Crystal record: Cr4PbO8 (R-3m)

The starting structure is that of CaCo4O8 (R-3m), with Co replaced by Cr, and Ca replaced by Pb.

Method
VASP relaxed the atoms and the lattice in PBE+U, with PBE PAW potentials (O, Cr_pv, Pb_d), a 520 eV cutoff, Gaussian smearing of 0.05 eV, U = 3.7 eV on Cr d and 5×5×5 k-points along the computed cell's own vectors. r2SCAN was run once at that geometry, with no U, from the same starting spins. Its potential for Cr has the 3p shell in the core. The spins are collinear and spin–orbit coupling is left out, so no moment has an orbital part. An atom's moment is the part within a sphere round it, so the atoms' moments needn't add up to the cell's. In a test, such moments on V to Ni lay typically 0.2 to 0.4 μB from measured ordered moments. In a test, a search of spin orders like the one below ended with antiparallel spins for three in four known antiferromagnets, and with parallel ones for seven in eight ferromagnets.

Computing times, on virtual CPUs of a shared Intel Xeon server
Method | k-points | Work | Runs | Total CPU time
PBE+U (VASP) | 5×5×5 | 1 cell of 13 atoms, relaxed | 7 | 5.1 h
r2SCAN (VASP) | 5×5×5 | 1 cell of 13 atoms, fixed geometry | 1 | 23 min
A total includes any relaxation, mostly from another method's geometry, and further runs for band edges, spin states, other properties or references, whose cells and meshes can differ.

In a metal, r2SCAN tends to overstate moments. The PBE+U formation energy is against the pure elements, each relaxed by the same method but with no U on Cr. It includes the fitted corrections of Wang et al. (2021) that the Materials Project uses: −0.687 eV for each O and −1.999 eV for each Cr. In a test on known compounds, such values lay typically 0.05 eV per atom from measured enthalpies, and over 0.18 in one case of ten. It doesn't show whether the crystal is stable against other compounds.

Results
Net spin moment of the 13-atom cell: PBE+U gives 10.00 μB, r2SCAN gives 9.99 μB
Formation energy: PBE+U gives −2.032 eV/atom
Volume: PBE+U gives 13.94 Å³ per atom

In PBE+U the state given has parallel spins, and no gap or one of under 0.1 eV. Its spins started with sizes of 4 μB on Cr. The crystal was first relaxed from a start with parallel spins, and two other patterns of signs were then tried at that geometry. The first state is the one given. The nearest other had antiparallel spins that cancel, and lay 18 meV per atom of Cr above it. An order that wasn't tried may lie lower. The relaxation kept the symmetry of the atoms and their starting spins. Any distortions of under 0.02 Å were then averaged out.

Structure
The crystal is trigonal (R-3m). Its 13-atom cell in fractional coordinates:
a, b, c = 6.823, 6.823, 6.823 Å; α, β, γ = 51.8°, 51.8°, 51.8°
O 0.7179 0.2281 0.2281
O 0.7719 0.2821 0.7719
O 0.2821 0.7719 0.7719
O 0.7719 0.7719 0.2821
O 0.719 0.719 0.719
O 0.281 0.281 0.281
O 0.2281 0.2281 0.7179
O 0.2281 0.7179 0.2281
Cr 0 0.5 0.5
Cr 0.5 0.5 0
Cr 0.5 0 0.5
Cr 0 0 0
Pb 0.5 0.5 0.5

Spin moments in μB, in the same order of atoms:
PBE+U: −0.11 −0.11 −0.11 −0.11 −0.21 −0.21 −0.11 −0.11 2.67 2.67 2.67 2.92 −0.05
r2SCAN: −0.06 −0.06 −0.06 −0.06 −0.13 −0.13 −0.06 −0.06 2.53 2.53 2.53 2.81 −0.02